Crystal record: Nd3Fe2Ga2 (Pnma)

The starting structure is that of Ce3Ru2In2 (Pnma), with Ce replaced by Nd, Ru replaced by Fe, and In replaced by Ga.

Method
VASP relaxed the atoms and the lattice in PBE, with PBE PAW potentials (Fe_pv, Ga_d, Nd_3), a 520 eV cutoff, Gaussian smearing of 0.1 eV and 2×7×3 k-points along the computed cell's own vectors. The spins are collinear and spin–orbit coupling is left out, so no moment has an orbital part. An atom's moment is the part within a sphere round it, so the atoms' moments needn't add up to the cell's. In a test, such moments on V to Ni lay typically 0.2 to 0.4 μB from measured ordered moments. In a test, a search of spin orders like the one below ended with antiparallel spins for three in four known antiferromagnets, and with parallel ones for seven in eight ferromagnets.

Computing times, on virtual CPUs of a shared Intel Xeon server
Method | k-points | Work | Runs | Total CPU time
PBE (VASP) | 2×7×3 | 1 cell of 28 atoms, relaxed | 10 | 27 h
A total includes any relaxation, mostly from another method's geometry, and further runs for band edges, spin states, other properties or references, whose cells and meshes can differ.

The atoms moved far, or the cell changed much in shape, as it relaxed. So its bonds may not be those of the starting structure. The 4f electrons of Nd are frozen in the core, as in Nd³⁺, so no computed moment includes theirs. By Hund's rules the free ion has 3.27 μB, from spin and orbit together, and a crystal's field can lower that. The PBE formation energy is against the pure elements, each relaxed by the same method, and has no fitted corrections. In a test on known compounds, such values lay typically 0.05 eV per atom from measured enthalpies, and over 0.18 in one case of ten. It doesn't show whether the crystal is stable against other compounds.

Results
Net spin moment of the 28-atom cell, without the 4f electrons of Nd: PBE gives 0.00 μB
Formation energy: PBE gives −0.208 eV/atom
Volume: PBE gives 22.07 Å³ per atom

In PBE the state given has antiparallel spins that cancel, and no gap or one of under 0.1 eV. Its spins started with sizes of 3 μB on Fe. The crystal was first relaxed from a start with parallel spins, and two other patterns of signs were then tried at that geometry. The lower lay 2 meV per atom of Fe below the first state, so it was relaxed in its turn and is the one given. The first had parallel spins, with a net moment of 9.87 μB for this cell. So small a difference leaves the true order open. The relaxation kept the symmetry of the atoms and their starting spins. Any distortions of under 0.02 Å were then averaged out.

Structure
The crystal is orthorhombic (Pnma). Its 28-atom cell in POSCAR format:
Nd3Fe2Ga2
1.0
17.013 0 0
0 4.0733 0
0 0 8.9185
Fe Ga Nd
8 8 12
Direct
0.2287 0.75 0.4931
0.7287 0.75 0.0069
0.2713 0.25 0.9931
0.5164 0.25 0.4412
0.4836 0.75 0.5588
0.9836 0.75 0.9412
0.0164 0.25 0.0588
0.7713 0.25 0.5069
0.7878 0.75 0.338
0.2878 0.75 0.162
0.7122 0.25 0.838
0.9949 0.25 0.7797
0.0051 0.75 0.2203
0.5051 0.75 0.2797
0.4949 0.25 0.7203
0.2122 0.25 0.662
0.1556 0.25 0.2673
0.8444 0.75 0.7327
0.3444 0.75 0.7673
0.6556 0.25 0.2327
0.9256 0.25 0.4354
0.0744 0.75 0.5646
0.5744 0.75 0.9354
0.4256 0.25 0.0646
0.8545 0.25 0.0814
0.1455 0.75 0.9186
0.6455 0.75 0.5814
0.3545 0.25 0.4186

Spin moments in μB, without the 4f electrons of Nd, in the same order of atoms:
PBE: 1.85 −1.85 −1.85 1.59 1.59 −1.59 −1.59 1.85 −0.01 0.01 0.01 0.03 0.03 −0.03 −0.03 −0.01 −0.04 −0.04 0.04 0.04 −0.07 −0.07 0.07 0.07 0.12 0.12 −0.12 −0.12